Relaxed structures: SbAlCl6

Biaxial strain was applied to SbAlCl6 in the (010) plane. Positive strain is tensile. The atoms and the rest of the lattice relaxed, so that the only stress is the imposed one.

SbAlCl6 (C2/m), -1% biaxial strain in the (010) plane, relaxed in HSE06+D3 (VASP):
{"group": "C2/m", "cell": {"a": 14.48, "b": 11.691, "c": 6.43, "beta": 110.49}, "sites": [["Al", "4i", 0.2124, 0, 0.3689], ["Cl", "4i", 0.1398, 0.5, 0.4298], ["Cl", "4i", 0.1817, 0, 0.0174], ["Cl", "8j", 0.0928, 0.3144, 0.8909], ["Cl", "8j", 0.1347, 0.1505, 0.4302], ["Sb", "4g", 0, 0.1816, 0]]}

SbAlCl6 (C2/m), -1% biaxial strain in the (010) plane, relaxed in rev-vdW-DF2 (VASP):
{"group": "C2/m", "cell": {"a": 13.736, "b": 11.68, "c": 6.207, "beta": 111.58}, "sites": [["Al", "4i", 0.2153, 0, 0.3886], ["Cl", "4i", 0.1234, 0.5, 0.4245], ["Cl", "4i", 0.1704, 0, 0.0135], ["Cl", "8j", 0.1077, 0.3284, 0.9102], ["Cl", "8j", 0.1367, 0.1516, 0.4626], ["Sb", "4g", 0, 0.1944, 0]]}

SbAlCl6 (C2/m), -1% biaxial strain in the (010) plane, relaxed in r2SCAN+D3(BJ) (VASP):
{"group": "C2/m", "cell": {"a": 14.152, "b": 11.289, "c": 6.18, "beta": 109.87}, "sites": [["Al", "4i", 0.2171, 0, 0.3758], ["Cl", "4i", 0.1321, 0.5, 0.421], ["Cl", "4i", 0.1855, 0, 0.0106], ["Cl", "8j", 0.0958, 0.3222, 0.8875], ["Cl", "8j", 0.1377, 0.155, 0.4434], ["Sb", "4g", 0, 0.1838, 0]]}

SbAlCl6 (C2/m), -0.5% biaxial strain in the (010) plane, relaxed in HSE06+D3 (VASP):
{"group": "C2/m", "cell": {"a": 14.554, "b": 11.63, "c": 6.463, "beta": 110.49}, "sites": [["Al", "4i", 0.2114, 0, 0.3671], ["Cl", "4i", 0.1416, 0.5, 0.4328], ["Cl", "4i", 0.181, 0, 0.0174], ["Cl", "8j", 0.0922, 0.316, 0.891], ["Cl", "8j", 0.134, 0.1512, 0.4281], ["Sb", "4g", 0, 0.1825, 0]]}

SbAlCl6 (C2/m), -0.5% biaxial strain in the (010) plane, relaxed in rev-vdW-DF2 (VASP):
{"group": "C2/m", "cell": {"a": 13.805, "b": 11.611, "c": 6.239, "beta": 111.58}, "sites": [["Al", "4i", 0.2149, 0, 0.3874], ["Cl", "4i", 0.1247, 0.5, 0.4256], ["Cl", "4i", 0.1709, 0, 0.0144], ["Cl", "8j", 0.1069, 0.329, 0.9094], ["Cl", "8j", 0.1363, 0.1523, 0.4604], ["Sb", "4g", 0, 0.1943, 0]]}

SbAlCl6 (C2/m), -0.5% biaxial strain in the (010) plane, relaxed in r2SCAN+D3(BJ) (VASP):
{"group": "C2/m", "cell": {"a": 14.224, "b": 11.226, "c": 6.211, "beta": 109.87}, "sites": [["Al", "4i", 0.2163, 0, 0.3744], ["Cl", "4i", 0.1337, 0.5, 0.4224], ["Cl", "4i", 0.1853, 0, 0.0112], ["Cl", "8j", 0.095, 0.3233, 0.8866], ["Cl", "8j", 0.1372, 0.1558, 0.4412], ["Sb", "4g", 0, 0.1842, 0]]}

SbAlCl6 (C2/m), +0.5% biaxial strain in the (010) plane, relaxed in HSE06+D3 (VASP):
{"group": "C2/m", "cell": {"a": 14.7, "b": 11.519, "c": 6.528, "beta": 110.49}, "sites": [["Al", "4i", 0.2099, 0, 0.3645], ["Cl", "4i", 0.1448, 0.5, 0.4347], ["Cl", "4i", 0.1807, 0, 0.0188], ["Cl", "8j", 0.0909, 0.3175, 0.8902], ["Cl", "8j", 0.1329, 0.1526, 0.4238], ["Sb", "4g", 0, 0.183, 0]]}

SbAlCl6 (C2/m), +0.5% biaxial strain in the (010) plane, relaxed in rev-vdW-DF2 (VASP):
{"group": "C2/m", "cell": {"a": 13.944, "b": 11.483, "c": 6.302, "beta": 111.58}, "sites": [["Al", "4i", 0.2141, 0, 0.3849], ["Cl", "4i", 0.1272, 0.5, 0.4275], ["Cl", "4i", 0.1719, 0, 0.0161], ["Cl", "8j", 0.1051, 0.3301, 0.9076], ["Cl", "8j", 0.1356, 0.1537, 0.4561], ["Sb", "4g", 0, 0.1941, 0]]}

SbAlCl6 (C2/m), +0.5% biaxial strain in the (010) plane, relaxed in r2SCAN+D3(BJ) (VASP):
{"group": "C2/m", "cell": {"a": 14.366, "b": 11.115, "c": 6.273, "beta": 109.87}, "sites": [["Al", "4i", 0.2149, 0, 0.3719], ["Cl", "4i", 0.1369, 0.5, 0.4245], ["Cl", "4i", 0.1852, 0, 0.0128], ["Cl", "8j", 0.0935, 0.3249, 0.8855], ["Cl", "8j", 0.1362, 0.1573, 0.4371], ["Sb", "4g", 0, 0.1848, 0]]}

SbAlCl6 (C2/m), +1% biaxial strain in the (010) plane, relaxed in HSE06+D3 (VASP):
{"group": "C2/m", "cell": {"a": 14.773, "b": 11.469, "c": 6.56, "beta": 110.49}, "sites": [["Al", "4i", 0.2091, 0, 0.3632], ["Cl", "4i", 0.1465, 0.5, 0.4359], ["Cl", "4i", 0.1805, 0, 0.0195], ["Cl", "8j", 0.0903, 0.3184, 0.8901], ["Cl", "8j", 0.1323, 0.1532, 0.4219], ["Sb", "4g", 0, 0.1834, 0]]}

SbAlCl6 (C2/m), +1% biaxial strain in the (010) plane, relaxed in rev-vdW-DF2 (VASP):
{"group": "C2/m", "cell": {"a": 14.013, "b": 11.425, "c": 6.333, "beta": 111.58}, "sites": [["Al", "4i", 0.2137, 0, 0.3837], ["Cl", "4i", 0.1285, 0.5, 0.4283], ["Cl", "4i", 0.1723, 0, 0.0169], ["Cl", "8j", 0.1042, 0.3308, 0.9066], ["Cl", "8j", 0.1351, 0.1543, 0.4539], ["Sb", "4g", 0, 0.1941, 0]]}

SbAlCl6 (C2/m), +1% biaxial strain in the (010) plane, relaxed in r2SCAN+D3(BJ) (VASP):
{"group": "C2/m", "cell": {"a": 14.438, "b": 11.068, "c": 6.304, "beta": 109.87}, "sites": [["Al", "4i", 0.2144, 0, 0.3703], ["Cl", "4i", 0.1383, 0.5, 0.426], ["Cl", "4i", 0.1852, 0, 0.0131], ["Cl", "8j", 0.0926, 0.3256, 0.8845], ["Cl", "8j", 0.1358, 0.1579, 0.4347], ["Sb", "4g", 0, 0.185, 0]]}

SbAlCl6 (C2/m), +1% biaxial strain in the (010) plane, other dimensions held, relaxed in HSE06+D3 (VASP):
{"group": "C2/m", "cell": {"a": 14.773, "b": 11.58, "c": 6.56, "beta": 110.49}, "sites": [["Al", "4i", 0.21, 0, 0.3629], ["Cl", "4i", 0.1458, 0.5, 0.435], ["Cl", "4i", 0.1818, 0, 0.0194], ["Cl", "8j", 0.0898, 0.3152, 0.889], ["Cl", "8j", 0.1331, 0.1519, 0.4209], ["Sb", "4g", 0, 0.1814, 0]]}

SbAlCl6 (C2/m), +1% biaxial strain in the (010) plane, other dimensions held, relaxed in rev-vdW-DF2 (VASP):
{"group": "C2/m", "cell": {"a": 14.013, "b": 11.545, "c": 6.333, "beta": 111.58}, "sites": [["Al", "4i", 0.2145, 0, 0.3837], ["Cl", "4i", 0.1278, 0.5, 0.4268], ["Cl", "4i", 0.1733, 0, 0.017], ["Cl", "8j", 0.1038, 0.3279, 0.9057], ["Cl", "8j", 0.1358, 0.1529, 0.4534], ["Sb", "4g", 0, 0.1924, 0]]}

SbAlCl6 (C2/m), +1% biaxial strain in the (010) plane, other dimensions held, relaxed in r2SCAN+D3(BJ) (VASP):
{"group": "C2/m", "cell": {"a": 14.438, "b": 11.172, "c": 6.304, "beta": 109.87}, "sites": [["Al", "4i", 0.2144, 0, 0.3698], ["Cl", "4i", 0.1382, 0.5, 0.4267], ["Cl", "4i", 0.185, 0, 0.0126], ["Cl", "8j", 0.0926, 0.3239, 0.8847], ["Cl", "8j", 0.1361, 0.1567, 0.4346], ["Sb", "4g", 0, 0.1845, 0]]}
